Relaxed structures: SnPb4SeTe4

A uniaxial stress strained SnPb4SeTe4 along [001]. Positive strain is tensile. Indices refer to the conventional cell of the ordered crystal (C2/m). The atoms and the rest of the lattice relaxed, so that the only stress is the imposed one.

SnPb4SeTe4 (C2/m), relaxed in HSE06 (our DFT code):
{"group": "C2/m", "cell": {"a": 15.045, "b": 4.535, "c": 11.112, "beta": 119.5}, "sites": [["Pb", "4i", 0.095, 0, 0.9061], ["Pb", "4i", 0.1947, 0.5, 0.2918], ["Se", "2b", 0, 0.5, 0], ["Sn", "2d", 0, 0.5, 0.5], ["Te", "4i", 0.1007, 0, 0.4061], ["Te", "4i", 0.1947, 0.5, 0.7994]]}

SnPb4SeTe4 (C2/m), relaxed in SG4 (VASP):
{"group": "C2/m", "cell": {"a": 14.824, "b": 4.47, "c": 10.946, "beta": 119.48}, "sites": [["Pb", "4i", 0.0945, 0, 0.9064], ["Pb", "4i", 0.1941, 0.5, 0.2908], ["Se", "2b", 0, 0.5, 0], ["Sn", "2d", 0, 0.5, 0.5], ["Te", "4i", 0.1009, 0, 0.4072], ["Te", "4i", 0.1939, 0.5, 0.7991]]}

SnPb4SeTe4 (C2/m), -1% uniaxial strain along [001], relaxed in HSE06 (our DFT code):
{"group": "C2/m", "cell": {"a": 15.048, "b": 4.55, "c": 10.998, "beta": 119.17}, "sites": [["Pb", "4i", 0.095, 0, 0.9059], ["Pb", "4i", 0.1946, 0.5, 0.2915], ["Se", "2b", 0, 0.5, 0], ["Sn", "2d", 0, 0.5, 0.5], ["Te", "4i", 0.1008, 0, 0.406], ["Te", "4i", 0.1946, 0.5, 0.7993]]}

SnPb4SeTe4 (C2/m), -1% uniaxial strain along [001], relaxed in PBEsol (our DFT code):
{"group": "C2/m", "cell": {"a": 14.878, "b": 4.5, "c": 10.874, "beta": 119.16}, "sites": [["Pb", "4i", 0.0945, 0, 0.9063], ["Pb", "4i", 0.1944, 0.5, 0.2908], ["Se", "2b", 0, 0.5, 0], ["Sn", "2d", 0, 0.5, 0.5], ["Te", "4i", 0.101, 0, 0.4065], ["Te", "4i", 0.1941, 0.5, 0.7994]]}

SnPb4SeTe4 (C2/m), -1% uniaxial strain along [001], relaxed in r2SCAN (our DFT code):
{"group": "C2/m", "cell": {"a": 15.08, "b": 4.562, "c": 11.022, "beta": 119.16}, "sites": [["Pb", "4i", 0.0948, 0, 0.906], ["Pb", "4i", 0.1946, 0.5, 0.2914], ["Se", "2b", 0, 0.5, 0], ["Sn", "2d", 0, 0.5, 0.5], ["Te", "4i", 0.1007, 0, 0.4058], ["Te", "4i", 0.1945, 0.5, 0.7994]]}

SnPb4SeTe4 (C2/m), -1% uniaxial strain along [001], relaxed in SG4 (VASP):
{"group": "C2/m", "cell": {"a": 14.829, "b": 4.486, "c": 10.838, "beta": 119.15}, "sites": [["Pb", "4i", 0.0944, 0, 0.9064], ["Pb", "4i", 0.1941, 0.5, 0.2905], ["Se", "2b", 0, 0.5, 0], ["Sn", "2d", 0, 0.5, 0.5], ["Te", "4i", 0.101, 0, 0.4071], ["Te", "4i", 0.1938, 0.5, 0.799]]}

SnPb4SeTe4 (C2/m), +1% uniaxial strain along [001], relaxed in HSE06 (our DFT code):
{"group": "C2/m", "cell": {"a": 15.044, "b": 4.521, "c": 11.221, "beta": 119.82}, "sites": [["Pb", "4i", 0.0951, 0, 0.9063], ["Pb", "4i", 0.1949, 0.5, 0.2922], ["Se", "2b", 0, 0.5, 0], ["Sn", "2d", 0, 0.5, 0.5], ["Te", "4i", 0.1007, 0, 0.4062], ["Te", "4i", 0.1949, 0.5, 0.7995]]}

SnPb4SeTe4 (C2/m), +1% uniaxial strain along [001], relaxed in PBEsol (our DFT code):
{"group": "C2/m", "cell": {"a": 14.871, "b": 4.469, "c": 11.094, "beta": 119.82}, "sites": [["Pb", "4i", 0.0946, 0, 0.9064], ["Pb", "4i", 0.1945, 0.5, 0.2913], ["Se", "2b", 0, 0.5, 0], ["Sn", "2d", 0, 0.5, 0.5], ["Te", "4i", 0.101, 0, 0.4068], ["Te", "4i", 0.1944, 0.5, 0.7995]]}

SnPb4SeTe4 (C2/m), +1% uniaxial strain along [001], relaxed in r2SCAN (our DFT code):
{"group": "C2/m", "cell": {"a": 15.075, "b": 4.532, "c": 11.245, "beta": 119.81}, "sites": [["Pb", "4i", 0.095, 0, 0.9064], ["Pb", "4i", 0.1948, 0.5, 0.292], ["Se", "2b", 0, 0.5, 0], ["Sn", "2d", 0, 0.5, 0.5], ["Te", "4i", 0.1007, 0, 0.4061], ["Te", "4i", 0.1949, 0.5, 0.7996]]}

SnPb4SeTe4 (C2/m), +1% uniaxial strain along [001], relaxed in SG4 (VASP):
{"group": "C2/m", "cell": {"a": 14.819, "b": 4.454, "c": 11.057, "beta": 119.82}, "sites": [["Pb", "4i", 0.0945, 0, 0.9064], ["Pb", "4i", 0.1942, 0.5, 0.2911], ["Se", "2b", 0, 0.5, 0], ["Sn", "2d", 0, 0.5, 0.5], ["Te", "4i", 0.1009, 0, 0.4073], ["Te", "4i", 0.1941, 0.5, 0.7991]]}

SnPb4SeTe4 (C2/m), +2% uniaxial strain along [001], relaxed in HSE06 (our DFT code):
{"group": "C2/m", "cell": {"a": 15.043, "b": 4.506, "c": 11.332, "beta": 120.14}, "sites": [["Pb", "4i", 0.0952, 0, 0.9066], ["Pb", "4i", 0.1951, 0.5, 0.2926], ["Se", "2b", 0, 0.5, 0], ["Sn", "2d", 0, 0.5, 0.5], ["Te", "4i", 0.1007, 0, 0.4063], ["Te", "4i", 0.195, 0.5, 0.7996]]}

SnPb4SeTe4 (C2/m), +2% uniaxial strain along [001], relaxed in PBEsol (our DFT code):
{"group": "C2/m", "cell": {"a": 14.868, "b": 4.454, "c": 11.203, "beta": 120.15}, "sites": [["Pb", "4i", 0.0947, 0, 0.9064], ["Pb", "4i", 0.1945, 0.5, 0.2915], ["Se", "2b", 0, 0.5, 0], ["Sn", "2d", 0, 0.5, 0.5], ["Te", "4i", 0.101, 0, 0.4069], ["Te", "4i", 0.1946, 0.5, 0.7996]]}

SnPb4SeTe4 (C2/m), +2% uniaxial strain along [001], relaxed in r2SCAN (our DFT code):
{"group": "C2/m", "cell": {"a": 15.073, "b": 4.518, "c": 11.356, "beta": 120.13}, "sites": [["Pb", "4i", 0.0951, 0, 0.9066], ["Pb", "4i", 0.1949, 0.5, 0.2924], ["Se", "2b", 0, 0.5, 0], ["Sn", "2d", 0, 0.5, 0.5], ["Te", "4i", 0.1007, 0, 0.4063], ["Te", "4i", 0.1951, 0.5, 0.7997]]}

SnPb4SeTe4 (C2/m), +2% uniaxial strain along [001], relaxed in SG4 (VASP):
{"group": "C2/m", "cell": {"a": 14.814, "b": 4.439, "c": 11.166, "beta": 120.15}, "sites": [["Pb", "4i", 0.0946, 0, 0.9065], ["Pb", "4i", 0.1942, 0.5, 0.2913], ["Se", "2b", 0, 0.5, 0], ["Sn", "2d", 0, 0.5, 0.5], ["Te", "4i", 0.1009, 0, 0.4074], ["Te", "4i", 0.1942, 0.5, 0.7991]]}

SnPb4SeTe4 (C2/m), +2% uniaxial strain along [001], other dimensions held, relaxed in HSE06 (our DFT code):
{"group": "C2/m", "cell": {"a": 15.119, "b": 4.535, "c": 11.332, "beta": 119.99}, "sites": [["Pb", "4i", 0.0953, 0, 0.9066], ["Pb", "4i", 0.1951, 0.5, 0.2926], ["Se", "2b", 0, 0.5, 0], ["Sn", "2d", 0, 0.5, 0.5], ["Te", "4i", 0.1006, 0, 0.4061], ["Te", "4i", 0.1951, 0.5, 0.7996]]}

SnPb4SeTe4 (C2/m), +2% uniaxial strain along [001], other dimensions held, relaxed in PBEsol (our DFT code):
{"group": "C2/m", "cell": {"a": 14.946, "b": 4.485, "c": 11.203, "beta": 119.98}, "sites": [["Pb", "4i", 0.0948, 0, 0.9064], ["Pb", "4i", 0.1946, 0.5, 0.2916], ["Se", "2b", 0, 0.5, 0], ["Sn", "2d", 0, 0.5, 0.5], ["Te", "4i", 0.1009, 0, 0.4067], ["Te", "4i", 0.1946, 0.5, 0.7995]]}

SnPb4SeTe4 (C2/m), +2% uniaxial strain along [001], other dimensions held, relaxed in r2SCAN (our DFT code):
{"group": "C2/m", "cell": {"a": 15.152, "b": 4.547, "c": 11.356, "beta": 119.98}, "sites": [["Pb", "4i", 0.0951, 0, 0.9066], ["Pb", "4i", 0.195, 0.5, 0.2924], ["Se", "2b", 0, 0.5, 0], ["Sn", "2d", 0, 0.5, 0.5], ["Te", "4i", 0.1006, 0, 0.4061], ["Te", "4i", 0.1951, 0.5, 0.7997]]}

SnPb4SeTe4 (C2/m), +2% uniaxial strain along [001], other dimensions held, relaxed in SG4 (VASP):
{"group": "C2/m", "cell": {"a": 14.896, "b": 4.47, "c": 11.166, "beta": 119.98}, "sites": [["Pb", "4i", 0.0948, 0, 0.9065], ["Pb", "4i", 0.1943, 0.5, 0.2915], ["Se", "2b", 0, 0.5, 0], ["Sn", "2d", 0, 0.5, 0.5], ["Te", "4i", 0.1008, 0, 0.4072], ["Te", "4i", 0.1942, 0.5, 0.7991]]}
